Relaxed structures: Ta2Mo2CN3

A uniaxial stress strained Ta2Mo2CN3 along [0001]. Positive strain is tensile. The atoms and the rest of the lattice relaxed, so that the only stress is the imposed one.

Ta2Mo2CN3 (P3m1), -1% uniaxial strain along [0001], relaxed in r2SCAN (VASP):
{"group": "P3m1", "cell": {"a": 2.917, "c": 11.419}, "sites": [["C", "1a", 0, 0, 0.8777], ["Mo", "1b", "1/3", "2/3", 0.499], ["Mo", "1b", "1/3", "2/3", 0.9979], ["N", "1a", 0, 0, 0.3741], ["N", "1c", "2/3", "1/3", 0.1286], ["N", "1c", "2/3", "1/3", 0.6229], ["Ta", "1b", "1/3", "2/3", 0.25], ["Ta", "1b", "1/3", "2/3", 0.7498]]}

Ta2Mo2CN3 (P3m1), -1% uniaxial strain along [0001], relaxed in PBEsol (VASP):
{"group": "P3m1", "cell": {"a": 2.895, "c": 11.37}, "sites": [["C", "1a", 0, 0, 0.8782], ["Mo", "1b", "1/3", "2/3", 0.4989], ["Mo", "1b", "1/3", "2/3", 0.9986], ["N", "1a", 0, 0, 0.3754], ["N", "1c", "2/3", "1/3", 0.1273], ["N", "1c", "2/3", "1/3", 0.6219], ["Ta", "1b", "1/3", "2/3", 0.2501], ["Ta", "1b", "1/3", "2/3", 0.7495]]}

Ta2Mo2CN3 (P3m1), -0.5% uniaxial strain along [0001], relaxed in r2SCAN (VASP):
{"group": "P3m1", "cell": {"a": 2.914, "c": 11.477}, "sites": [["C", "1a", 0, 0, 0.8778], ["Mo", "1b", "1/3", "2/3", 0.499], ["Mo", "1b", "1/3", "2/3", 0.9978], ["N", "1a", 0, 0, 0.3741], ["N", "1c", "2/3", "1/3", 0.1286], ["N", "1c", "2/3", "1/3", 0.6228], ["Ta", "1b", "1/3", "2/3", 0.25], ["Ta", "1b", "1/3", "2/3", 0.7499]]}

Ta2Mo2CN3 (P3m1), -0.5% uniaxial strain along [0001], relaxed in PBEsol (VASP):
{"group": "P3m1", "cell": {"a": 2.891, "c": 11.427}, "sites": [["C", "1a", 0, 0, 0.8783], ["Mo", "1b", "1/3", "2/3", 0.4989], ["Mo", "1b", "1/3", "2/3", 0.9986], ["N", "1a", 0, 0, 0.3755], ["N", "1c", "2/3", "1/3", 0.1273], ["N", "1c", "2/3", "1/3", 0.6218], ["Ta", "1b", "1/3", "2/3", 0.2501], ["Ta", "1b", "1/3", "2/3", 0.7495]]}

Ta2Mo2CN3 (P3m1), +0.5% uniaxial strain along [0001], relaxed in r2SCAN (VASP):
{"group": "P3m1", "cell": {"a": 2.906, "c": 11.592}, "sites": [["C", "1a", 0, 0, 0.8781], ["Mo", "1b", "1/3", "2/3", 0.499], ["Mo", "1b", "1/3", "2/3", 0.9977], ["N", "1a", 0, 0, 0.3742], ["N", "1c", "2/3", "1/3", 0.1287], ["N", "1c", "2/3", "1/3", 0.6226], ["Ta", "1b", "1/3", "2/3", 0.2499], ["Ta", "1b", "1/3", "2/3", 0.7499]]}

Ta2Mo2CN3 (P3m1), +0.5% uniaxial strain along [0001], relaxed in PBEsol (VASP):
{"group": "P3m1", "cell": {"a": 2.884, "c": 11.542}, "sites": [["C", "1a", 0, 0, 0.8785], ["Mo", "1b", "1/3", "2/3", 0.4989], ["Mo", "1b", "1/3", "2/3", 0.9985], ["N", "1a", 0, 0, 0.3755], ["N", "1c", "2/3", "1/3", 0.1273], ["N", "1c", "2/3", "1/3", 0.6217], ["Ta", "1b", "1/3", "2/3", 0.25], ["Ta", "1b", "1/3", "2/3", 0.7495]]}

Ta2Mo2CN3 (P3m1), +1% uniaxial strain along [0001], relaxed in r2SCAN (VASP):
{"group": "P3m1", "cell": {"a": 2.903, "c": 11.65}, "sites": [["C", "1a", 0, 0, 0.8782], ["Mo", "1b", "1/3", "2/3", 0.499], ["Mo", "1b", "1/3", "2/3", 0.9976], ["N", "1a", 0, 0, 0.3742], ["N", "1c", "2/3", "1/3", 0.1287], ["N", "1c", "2/3", "1/3", 0.6225], ["Ta", "1b", "1/3", "2/3", 0.2499], ["Ta", "1b", "1/3", "2/3", 0.7499]]}

Ta2Mo2CN3 (P3m1), +1% uniaxial strain along [0001], relaxed in PBEsol (VASP):
{"group": "P3m1", "cell": {"a": 2.881, "c": 11.599}, "sites": [["C", "1a", 0, 0, 0.8787], ["Mo", "1b", "1/3", "2/3", 0.4989], ["Mo", "1b", "1/3", "2/3", 0.9984], ["N", "1a", 0, 0, 0.3756], ["N", "1c", "2/3", "1/3", 0.1273], ["N", "1c", "2/3", "1/3", 0.6216], ["Ta", "1b", "1/3", "2/3", 0.25], ["Ta", "1b", "1/3", "2/3", 0.7495]]}

Ta2Mo2CN3 (P3m1), +1% uniaxial strain along [0001], other dimensions held, relaxed in r2SCAN (VASP):
{"group": "P3m1", "cell": {"a": 2.91, "c": 11.65}, "sites": [["C", "1a", 0, 0, 0.8782], ["Mo", "1b", "1/3", "2/3", 0.499], ["Mo", "1b", "1/3", "2/3", 0.9976], ["N", "1a", 0, 0, 0.3741], ["N", "1c", "2/3", "1/3", 0.1289], ["N", "1c", "2/3", "1/3", 0.6225], ["Ta", "1b", "1/3", "2/3", 0.2499], ["Ta", "1b", "1/3", "2/3", 0.7499]]}

Ta2Mo2CN3 (P3m1), +1% uniaxial strain along [0001], other dimensions held, relaxed in PBEsol (VASP):
{"group": "P3m1", "cell": {"a": 2.888, "c": 11.599}, "sites": [["C", "1a", 0, 0, 0.8786], ["Mo", "1b", "1/3", "2/3", 0.4989], ["Mo", "1b", "1/3", "2/3", 0.9984], ["N", "1a", 0, 0, 0.3755], ["N", "1c", "2/3", "1/3", 0.1275], ["N", "1c", "2/3", "1/3", 0.6216], ["Ta", "1b", "1/3", "2/3", 0.25], ["Ta", "1b", "1/3", "2/3", 0.7495]]}
